Relaxed structures: Ga2AlP2As

Biaxial strain was applied to Ga2AlP2As in the (010) plane. Positive strain is tensile. Indices refer to the conventional cell of the ordered crystal (Imm2). The atoms and the rest of the lattice relaxed, so that the only stress is the imposed one.

Ga2AlP2As (Imm2), +1% biaxial strain in the (010) plane, relaxed in r2SCAN (VASP):
{"group": "Imm2", "cell": {"a": 3.947, "b": 11.663, "c": 5.581}, "sites": [["Al", "2a", 0, 0, 0.0097], ["As", "2b", 0, 0.5, 0.2505], ["Ga", "4d", 0, 0.3289, 0.9937], ["P", "4d", 0, 0.1674, 0.2512]]}

Ga2AlP2As (Imm2), +1% biaxial strain in the (010) plane, relaxed in PBEsol (VASP):
{"group": "Imm2", "cell": {"a": 3.941, "b": 11.644, "c": 5.574}, "sites": [["Al", "2a", 0, 0, 0.0102], ["As", "2b", 0, 0.5, 0.2492], ["Ga", "4d", 0, 0.3286, 0.9933], ["P", "4d", 0, 0.1678, 0.252]]}

Ga2AlP2As (Imm2), +2% biaxial strain in the (010) plane, relaxed in r2SCAN (VASP):
{"group": "Imm2", "cell": {"a": 3.986, "b": 11.609, "c": 5.636}, "sites": [["Al", "2a", 0, 0, 0.0088], ["As", "2b", 0, 0.5, 0.2515], ["Ga", "4d", 0, 0.3289, 0.993], ["P", "4d", 0, 0.1673, 0.2519]]}

Ga2AlP2As (Imm2), +2% biaxial strain in the (010) plane, relaxed in PBEsol (VASP):
{"group": "Imm2", "cell": {"a": 3.98, "b": 11.585, "c": 5.629}, "sites": [["Al", "2a", 0, 0, 0.0092], ["As", "2b", 0, 0.5, 0.2503], ["Ga", "4d", 0, 0.3286, 0.9925], ["P", "4d", 0, 0.1677, 0.2528]]}

Ga2AlP2As (Imm2), +3% biaxial strain in the (010) plane, relaxed in r2SCAN (VASP):
{"group": "Imm2", "cell": {"a": 4.026, "b": 11.561, "c": 5.692}, "sites": [["Al", "2a", 0, 0, 0.0079], ["As", "2b", 0, 0.5, 0.2524], ["Ga", "4d", 0, 0.3289, 0.9924], ["P", "4d", 0, 0.1673, 0.2524]]}

Ga2AlP2As (Imm2), +3% biaxial strain in the (010) plane, relaxed in PBEsol (VASP):
{"group": "Imm2", "cell": {"a": 4.019, "b": 11.533, "c": 5.685}, "sites": [["Al", "2a", 0, 0, 0.0082], ["As", "2b", 0, 0.5, 0.2513], ["Ga", "4d", 0, 0.3286, 0.9919], ["P", "4d", 0, 0.1677, 0.2534]]}

Ga2AlP2As (Imm2), +3% biaxial strain in the (010) plane, other dimensions held, relaxed in r2SCAN (VASP):
{"group": "Imm2", "cell": {"a": 4.026, "b": 11.723, "c": 5.692}, "sites": [["Al", "2a", 0, 0, 0.0088], ["As", "2b", 0, 0.5, 0.2516], ["Ga", "4d", 0, 0.3289, 0.9933], ["P", "4d", 0, 0.1673, 0.2515]]}

Ga2AlP2As (Imm2), +3% biaxial strain in the (010) plane, other dimensions held, relaxed in PBEsol (VASP):
{"group": "Imm2", "cell": {"a": 4.019, "b": 11.709, "c": 5.685}, "sites": [["Al", "2a", 0, 0, 0.0093], ["As", "2b", 0, 0.5, 0.2505], ["Ga", "4d", 0, 0.3286, 0.9929], ["P", "4d", 0, 0.1677, 0.2523]]}
